Relaxed structures: NiSi2

Hydrostatic pressure was applied to NiSi2. The atoms and the lattice relaxed at each pressure.

NiSi2 (Fm-3m), relaxed in PBE (GPAW):
{"group": "Fm-3m", "cell": {"a": 5.451}, "sites": [["Ni", "4a", 0, 0, 0], ["Si", "8c", 0.25, 0.25, 0.25]]}

NiSi2 (Fm-3m), at 4 GPa, relaxed in PBE (GPAW):
{"group": "Fm-3m", "cell": {"a": 5.405}, "sites": [["Ni", "4a", 0, 0, 0], ["Si", "8c", 0.25, 0.25, 0.25]]}

NiSi2 (Fm-3m), at 4 GPa, relaxed in r2SCAN (VASP):
{"group": "Fm-3m", "cell": {"a": 5.343}, "sites": [["Ni", "4a", 0, 0, 0], ["Si", "8c", 0.25, 0.25, 0.25]]}

NiSi2 (Fm-3m), at 8 GPa, relaxed in PBE (GPAW):
{"group": "Fm-3m", "cell": {"a": 5.364}, "sites": [["Ni", "4a", 0, 0, 0], ["Si", "8c", 0.25, 0.25, 0.25]]}

NiSi2 (Fm-3m), at 8 GPa, relaxed in r2SCAN (VASP):
{"group": "Fm-3m", "cell": {"a": 5.305}, "sites": [["Ni", "4a", 0, 0, 0], ["Si", "8c", 0.25, 0.25, 0.25]]}

NiSi2 (Fm-3m), at 12 GPa, relaxed in PBE (GPAW):
{"group": "Fm-3m", "cell": {"a": 5.326}, "sites": [["Ni", "4a", 0, 0, 0], ["Si", "8c", 0.25, 0.25, 0.25]]}

NiSi2 (Fm-3m), at 12 GPa, relaxed in r2SCAN (VASP):
{"group": "Fm-3m", "cell": {"a": 5.272}, "sites": [["Ni", "4a", 0, 0, 0], ["Si", "8c", 0.25, 0.25, 0.25]]}

NiSi2 (Fm-3m), at 16 GPa, relaxed in PBE (GPAW):
{"group": "Fm-3m", "cell": {"a": 5.292}, "sites": [["Ni", "4a", 0, 0, 0], ["Si", "8c", 0.25, 0.25, 0.25]]}

NiSi2 (Fm-3m), at 16 GPa, relaxed in LDA (VASP):
{"group": "Fm-3m", "cell": {"a": 5.22}, "sites": [["Ni", "4a", 0, 0, 0], ["Si", "8c", 0.25, 0.25, 0.25]]}

NiSi2 (Fm-3m), at 16 GPa, relaxed in r2SCAN (VASP):
{"group": "Fm-3m", "cell": {"a": 5.241}, "sites": [["Ni", "4a", 0, 0, 0], ["Si", "8c", 0.25, 0.25, 0.25]]}
